Crystal record: Fe2Tl (Cmmm)

Fe2Tl was modelled from Fe2Al (P6/mmm) by replacing Al by In, then replacing In by Sn, then replacing Sn by Tl.

PBEsol: plane-wave DFT (GPAW), gave the structure
PET-OMat-S: machine-learned potential, relaxed for itself
r2SCAN: meta-GGA DFT (VASP), at the PBEsol geometry

Computing times, on virtual CPUs of a shared server
Method | k-points | One run
PBEsol (GPAW) | 13×10×6 | 3 min on 8 CPUs
r2SCAN (VASP) | 13×10×6 | not given
PET-OMat-S | n/a | under 1 s on 1 CPU
One run is the wall time to compute the 6-atom cell from scratch, at fixed geometry with those k-points, plus any analysis of its bands, orbitals and charges, which differs between methods.

A machine-learned potential finds that this structure, once disturbed, distorts and gains at least 53 meV per atom. The relaxed crystal lies within 0.1 Å of the higher symmetry P6/mmm. In a test of crystals so near a higher symmetry, about one in twenty had stopped over 1 meV per atom short of its minimum. The density of states is a broadened average over interpolated bands, and can be 20% or more from the value at the Fermi level itself. Bulk Fe2Tl was computed with one antiparallel order, which can lower its symmetry. At its relaxed geometry under PBEsol, the parallel order ends about 45 meV per magnetic atom lower, so the moment, gap and stability given are not the ground state's.

The crystal is orthorhombic (Cmmm). Its 6-atom cell in JSON:
{"lattice_angstrom": [[0.0, 0.0, 2.8213], [4.2462, 0.0, 0.0], [0.0, 7.4106, 0.0]], "species": ["Tl", "Tl", "Fe", "Fe", "Fe", "Fe"], "fractional": [[0.0, 0.0, 0.0], [0.0, 0.5, 0.5], [0.5, 0.0, 0.3315], [0.5, 0.5, 0.1685], [0.5, 0.5, 0.8315], [0.5, 0.0, 0.6685]]}

Property | PBEsol | PET-OMat-S | r2SCAN
Formation energy (eV/atom) | 0.564 | 0.556 | n/a
Volume per atom (Å³) | 14.80 | 15.73 | n/a
Density of states within 0.4 eV of E_F (states/eV per atom) | 0.91 | n/a | 0.51

It has no band gap in PBEsol, and the states at the Fermi level are mainly Fe d.

At 0 K, PET-OMat-S finds it unstable, with imaginary vibration at the zone centre (down to 137i cm⁻¹). In PBEsol it is unstable against its elements.